Computed properties of Ge2ScSb3Te4Se4 (Cm)

Ge2ScSb3Te4Se4 was modelled from Ge2BiSb3Te8 (Cm; itself made from GeSb2Te4 by substitution) by replacing 50% of the Te by Se in an ordered pattern, then replacing Bi by Sc.

Method
The DFT code relaxed the cell in PBEsol, with the DFT code's soft PAW datasets, plane waves to 420 eV, Gaussian smearing of 0.1 eV. A copy was also relaxed with the machine-learned potential PET-OMAD-S.

Computing times, on virtual CPUs of a shared Intel Xeon (Granite Rapids) server
Method | k-points | One run
PBEsol | 6×6×3 | 5.6 min on 2 CPUs
r2SCAN | 6×6×3 | 5.7 min on 2 CPUs
PET-OMAD-S | n/a | under 1 s on 1 CPU
One run is the wall time to compute the 14-atom cell from scratch, at fixed geometry with those k-points, plus any analysis of its bands, orbitals and charges, which differs between methods.

A machine-learned potential finds that this structure, once disturbed, distorts and gains at least 17 meV per atom. Spin-orbit coupling is left out of the properties listed below, though the crystal holds Te.

Structure
The crystal is monoclinic, Cm (No. 8), with a = 13.054 Å, b = 5.745 Å, c = 11.757 Å, β = 117.5°. Its sites are Ge 2a (0.0091, 0, 0.0033), 2a (0.0136, 0, 0.5056); Sb 2a (0.2453, 0, 0.8758), 2a (0.5307, 0, 0.2448), 2a (0.2577, 0, 0.3802); Te 2a (0.9841, 0, 0.7446), 2a (0.2508, 0, 0.6287), 2a (0.9823, 0, 0.2439), 2a (0.2442, 0, 0.1257); Se 2a (0.7320, 0, 0.8648), 2a (0.4933, 0, 0.5110), 2a (0.7539, 0, 0.3824), 2a (0.4905, 0, 0.9869); Sc 2a (0.5122, 0, 0.7523).

Properties
Band gap (eV): PBEsol gives 0.18
Formation energy (eV/atom): PBEsol gives −0.286, PET-OMAD-S gives −0.285
Volume per atom (Å³): PBEsol gives 27.94, PET-OMAD-S gives 27.95

The PBEsol gap is so narrow that the bands may be crossed or inverted.

Stability
At 0 K, PET-OMAD-S finds it unstable, with imaginary vibration at the zone centre (down to 85i cm⁻¹).